Trigonal SrMgAu2Si2 from first principles

SrMgAu2Si2 was built from SrMgPt2Si2 (P-3m1) by replacing Pt by Au.

Our DFT code relaxed the cell in r2SCAN, with our DFT code's soft PAW datasets, plane waves to 500 eV, Gaussian smearing of 0.1 eV. A copy was also relaxed with PBEsol (our DFT code).

Computing times, on virtual CPUs of a shared AMD EPYC server
Method | k-points | One run
r2SCAN (our DFT code) | 11×11×6 | 69 s on 1 CPU
PBEsol (our DFT code) | 11×11×6 | 29 s on 1 CPU
r2SCAN+SOC (our DFT code) | 11×11×6 | 1.7 min on 1 CPU
TM (VASP) | 11×11×6 | not given
HSE06 (our DFT code) | 9×9×5 | 43 s on 6 CPUs
One run is the wall time to compute the 6-atom cell from scratch, at fixed geometry with those k-points, plus any analysis of its bands, orbitals and charges, which differs between methods.

The plasma energy is the unscreened one, from the bands' slopes on the Fermi surface, which was sampled on a fine grid of its own, and not on the k-mesh. It is not the plasmon's energy, which is shifted by transitions between bands. Among metals that have been measured, Drude fits to optical data mostly come within 10% of such values for simple and noble metals. They are up to about 40% lower for transition metals and their compounds, and lower still for strongly correlated ones. The mean over directions is a root mean square. Spin-orbit coupling can matter with Au: in tests on metals with 5d elements, it lowered the plasma energy by 5% typically and 17% at most. The resistivity is only the part that phonons cause in a perfect, ordered crystal, by the Boltzmann equation with harmonic phonons and no thermal expansion. In tests, half of 74 compounds measured 1.1 to 2 times r2SCAN's value, or 1.2 to 2.1 times PBEsol's, in part from their defects. A quarter measured more, carbides often several times as much, and a few about a third less than was computed. Spin-orbit coupling is left out, and can matter with Au: in tests with Ta, W, Re, Ir and Pt, leaving it out put the resistivity 4 to 36% low. The mean over directions is the inverse of the mean conductivity, and is near a polycrystal's value.

The crystal is trigonal (P-3m1). Its primitive cell in fractional coordinates:
a, b, c = 4.339, 4.339, 7.472 Å; α, β, γ = 90°, 90°, 120°
Mg 0 0 0.5
Si 0.3333 0.6667 0.7117
Si 0.6667 0.3333 0.2883
Sr 0 0 0
Au 0.3333 0.6667 0.3135
Au 0.6667 0.3333 0.6865

Formation energy (eV/atom): r2SCAN gives −0.521, PBEsol gives −0.535
Volume per atom (Å³): r2SCAN gives 20.30, PBEsol gives 19.83
Resistivity from phonons at 300 K (mean over directions), in μΩ cm: PBEsol gives 30.7
Drude plasma energy (mean over directions), in eV: r2SCAN gives 4.64, PBEsol gives 4.65

It has no band gap in r2SCAN. It has none in HSE06 either.

At 0 K, r2SCAN finds an imaginary vibration in a supercell of 192 atoms, which may only come from too few k-points, though PBEsol finds no imaginary vibration in a supercell of 192 atoms.